Monoclinic Ca4Li5Al3 from first principles

This crystal was derived from CaAl2 (Fd-3m) by replacing 62.5% of the Al by Li in an ordered pattern.

How was it computed?
The geometry is from PBEsol (VASP, 520 eV cutoff) under symmetry constraints. Values from the machine-learned potential SevenNet-0 and r2SCAN+D3(BJ) (GPAW) follow a separate relaxation.

Computing times, on virtual CPUs of a shared Intel Xeon server
Method | k-points | One run
PBEsol (VASP) | 6×6×4 | not given
r2SCAN+D3(BJ) (GPAW) | 6×6×4 | 6.6 min on 8 CPUs
SevenNet-0 | n/a | under 1 s on 1 CPU
One run is the wall time to compute the 12-atom cell from scratch, at fixed geometry with those k-points, plus any analysis of its bands, orbitals and charges, which differs between methods.

The density of states is a broadened average over interpolated bands, and can be 20% or more from the value at the Fermi level itself.

Where are the atoms?
data_Ca4Li5Al3
_symmetry_space_group_name_H-M 'P2/m'
_symmetry_Int_Tables_number 10
_cell_length_a 5.858
_cell_length_b 5.72
_cell_length_c 8.311
_cell_angle_alpha 90
_cell_angle_beta 90.66
_cell_angle_gamma 90
loop_
_atom_site_label
_atom_site_fract_x
_atom_site_fract_y
_atom_site_fract_z
Li1 0.2427 0.2453 0.2464
Li2 0.5 0.5 0.5
Al1 0 0 0
Al2 0 0.5 0.5
Al3 0.5 0 0
Ca1 0.2388 0 0.6369
Ca2 0.7559 0.5 0.1227

What does the calculation predict?
Formation energy (eV/atom): PBEsol gives −0.144, SevenNet-0 gives −0.150
Volume per atom (Å³): PBEsol gives 23.21, SevenNet-0 gives 24.27, r2SCAN+D3(BJ) gives 23.42
Bulk modulus (GPa): SevenNet-0 gives 26
Density of states within 0.4 eV of E_F (states/eV per atom): PBEsol gives 0.59, r2SCAN+D3(BJ) gives 0.52

It has no band gap in PBEsol.

What is known of its stability?
At 0 K, SevenNet-0 finds no imaginary vibration in a supercell of 48 atoms.